Monoclinic ScIn3Al2N6 from first principles

The starting structure is that of AlN (P6_3mc), with 1/2 of the Al replaced by In and 1/6 of the Al replaced by Sc in one ordered arrangement.

We optimised the atoms and lattice with plane-wave PBEsol in VASP, keeping the symmetry. We then ran the hybrid HSEsol (VASP) on the result. For comparison we relaxed it with the machine-learned potential PET-OMat-S.

Computing times, on virtual CPUs of a shared server
Method | k-points | One run
PBEsol (VASP) | 7×7×3 | 5.7 min on 1 CPU
SCAN (VASP) | 7×7×3 | 7.3 min on 2 CPUs
HSEsol (VASP) | 4×4×2 | 6.7 min on 16 CPUs
PET-OMat-S | n/a | under 1 s on 1 CPU
One run is the wall time to compute the 12-atom cell from scratch, at fixed geometry with those k-points, plus any analysis of its bands, orbitals and charges, which differs between methods.

Monoclinic, Cm (No. 8), with a = 12.407 Å, b = 3.367 Å, c = 8.027 Å, β = 105.3°
N 2a (0.7479, 0, 0.585), 2a (0.0060, 0, 0.666), 2a (0.0821, 0, 0.286), 2a (0.3342, 0, 0.320), 2a (0.3987, 0, 0.903), 2a (0.6877, 0, 0.986)
Al 2a (0.2266, 0, 0.449), 2a (0.8866, 0, 0.772)
Sc 2a (0.2805, 0, 0.053)
In 2a (0.6135, 0, 0.716), 2a (0.9400, 0, 0.395), 2a (0.5562, 0, 0.111)

Sc has 4 N at 2.03 to 2.13 Å; Al has 4 N at 1.89 to 1.98 Å; In has 4 N at 2.11 to 2.21 Å.

At 0 K, PET-OMat-S finds no imaginary vibration in a supercell of 24 atoms.

Band gap (eV): PBEsol gives 1.19, HSEsol gives 2.28
Formation energy (eV/atom): PBEsol gives −0.743, PET-OMat-S gives −0.679
Volume per atom (Å³): PBEsol gives 13.47, PET-OMat-S gives 13.88
Bulk modulus (GPa): PET-OMat-S gives 140
Harmonic-mean electron mass (m_e): PBEsol gives 0.199
Harmonic-mean hole mass (m_e): PBEsol gives 1.18

In PBEsol the gap is indirect; the valence edge is mainly N p; the conduction edge is mainly N s and In s.